Relaxed structures: Cu3As2O8

In Cu3As2O8, every Cu atom was replaced by Ni, Zn or Cd. Each began in the structure of Cu3As2O8, and the atoms and the lattice relaxed within its symmetry.

Cu3As2O8 (P-1), spin-polarized, not the ground state, relaxed in HSEsol:
{"group": "P-1", "cell": {"a": 5.014, "b": 5.439, "c": 6.315, "alpha": 71.29, "beta": 87.03, "gamma": 68.21}, "sites": [["As", "2i", 0.3617, 0.3483, 0.7828], ["Cu", "1a", 0, 0, 0], ["Cu", "2i", 0.2652, 0.1989, 0.3277], ["O", "2i", 0.14, 0.6683, 0.6437], ["O", "2i", 0.2207, 0.2103, 0.022], ["O", "2i", 0.3151, 0.6533, 0.1608], ["O", "2i", 0.3802, 0.1306, 0.6348]]}

Ni3As2O8 (P-1), spin-polarized, relaxed in r2SCAN:
{"group": "P-1", "cell": {"a": 4.931, "b": 5.387, "c": 6.579, "alpha": 70.05, "beta": 87.72, "gamma": 68.63}, "sites": [["As", "2i", 0.3621, 0.3591, 0.7739], ["Ni", "1a", 0, 0, 0], ["Ni", "2i", 0.2907, 0.237, 0.3022], ["O", "2i", 0.1262, 0.691, 0.6571], ["O", "2i", 0.2378, 0.1999, 0.0118], ["O", "2i", 0.3046, 0.6381, 0.1607], ["O", "2i", 0.4096, 0.1616, 0.6131]]}

Zn3As2O8 (P-1), relaxed in PBEsol:
{"group": "P-1", "cell": {"a": 5.159, "b": 5.251, "c": 6.702, "alpha": 71.54, "beta": 87.04, "gamma": 67.31}, "sites": [["As", "2i", 0.3568, 0.371, 0.7771], ["O", "2i", 0.1186, 0.7122, 0.6653], ["O", "2i", 0.2357, 0.207, 0.0052], ["O", "2i", 0.327, 0.615, 0.1713], ["O", "2i", 0.4054, 0.1601, 0.6188], ["Zn", "1a", 0, 0, 0], ["Zn", "2i", 0.278, 0.2353, 0.3127]]}

Zn3As2O8 (P-1), relaxed in HSE06:
{"group": "P-1", "cell": {"a": 5.169, "b": 5.294, "c": 6.74, "alpha": 71.66, "beta": 87.37, "gamma": 67.59}, "sites": [["As", "2i", 0.3564, 0.3658, 0.7772], ["O", "2i", 0.1179, 0.6976, 0.6667], ["O", "2i", 0.2369, 0.2066, 0.0015], ["O", "2i", 0.3333, 0.6159, 0.1721], ["O", "2i", 0.408, 0.1583, 0.6215], ["Zn", "1a", 0, 0, 0], ["Zn", "2i", 0.2811, 0.238, 0.3127]]}

Cd3As2O8 (P-1), unstable to distortion according to a learned potential, relaxed in PBEsol:
{"group": "P-1", "cell": {"a": 5.449, "b": 5.499, "c": 7.034, "alpha": 86.9, "beta": 77.39, "gamma": 65.1}, "sites": [["As", "2i", 0.3806, 0.3521, 0.7883], ["Cd", "1a", 0, 0, 0], ["Cd", "2i", 0.2445, 0.2865, 0.3095], ["O", "2i", 0.1841, 0.3768, 0.6228], ["O", "2i", 0.2275, 0.2481, 0.9938], ["O", "2i", 0.2832, 0.8667, 0.2886], ["O", "2i", 0.3694, 0.6626, 0.8231]]}

Cd3As2O8 (P-1), unstable to distortion according to a learned potential, relaxed in HSE06:
{"group": "P-1", "cell": {"a": 5.453, "b": 5.611, "c": 7.051, "alpha": 75.4, "beta": 86.47, "gamma": 66.42}, "sites": [["As", "2i", 0.3581, 0.3638, 0.7851], ["Cd", "1a", 0, 0, 0], ["Cd", "2i", 0.2859, 0.252, 0.3117], ["O", "2i", 0.1441, 0.6814, 0.6951], ["O", "2i", 0.2478, 0.2246, 0.9956], ["O", "2i", 0.3374, 0.6369, 0.177], ["O", "2i", 0.3874, 0.1675, 0.6308]]}

Cd3As2O8 (P-1), unstable to distortion according to a learned potential, relaxed in HSEsol:
{"group": "P-1", "cell": {"a": 5.409, "b": 5.485, "c": 6.97, "alpha": 86.74, "beta": 76.79, "gamma": 65.28}, "sites": [["As", "2i", 0.3812, 0.355, 0.7884], ["Cd", "1a", 0, 0, 0], ["Cd", "2i", 0.2417, 0.2831, 0.3103], ["O", "2i", 0.1895, 0.3848, 0.6218], ["O", "2i", 0.2264, 0.2496, 0.9919], ["O", "2i", 0.2859, 0.8648, 0.2875], ["O", "2i", 0.3724, 0.66, 0.8252]]}

Cd3As2O8 (P-1), held on the lattice of Cu3As2O8, relaxed in r2SCAN:
{"group": "P-1", "cell": {"a": 5.042, "b": 5.482, "c": 6.348, "alpha": 71.19, "beta": 86.86, "gamma": 68.33}, "sites": [["As", "2i", 0.3826, 0.4093, 0.7722], ["Cd", "1a", 0, 0, 0], ["Cd", "2i", 0.2432, 0.1763, 0.3479], ["O", "2i", 0.2067, 0.7563, 0.6787], ["O", "2i", 0.2608, 0.2642, 0.0086], ["O", "2i", 0.2711, 0.6315, 0.2291], ["O", "2i", 0.3475, 0.2006, 0.6433]]}

Cd3As2O8 (P-1), held on the lattice of Cu3As2O8, relaxed in PBEsol:
{"group": "P-1", "cell": {"a": 5.024, "b": 5.491, "c": 6.378, "alpha": 71.26, "beta": 86.89, "gamma": 68.21}, "sites": [["As", "2i", 0.3763, 0.4017, 0.7687], ["Cd", "1a", 0, 0, 0], ["Cd", "2i", 0.2512, 0.197, 0.3416], ["O", "2i", 0.2004, 0.7492, 0.6713], ["O", "2i", 0.2533, 0.2642, 0.0088], ["O", "2i", 0.2734, 0.6392, 0.2365], ["O", "2i", 0.3351, 0.1784, 0.655]]}
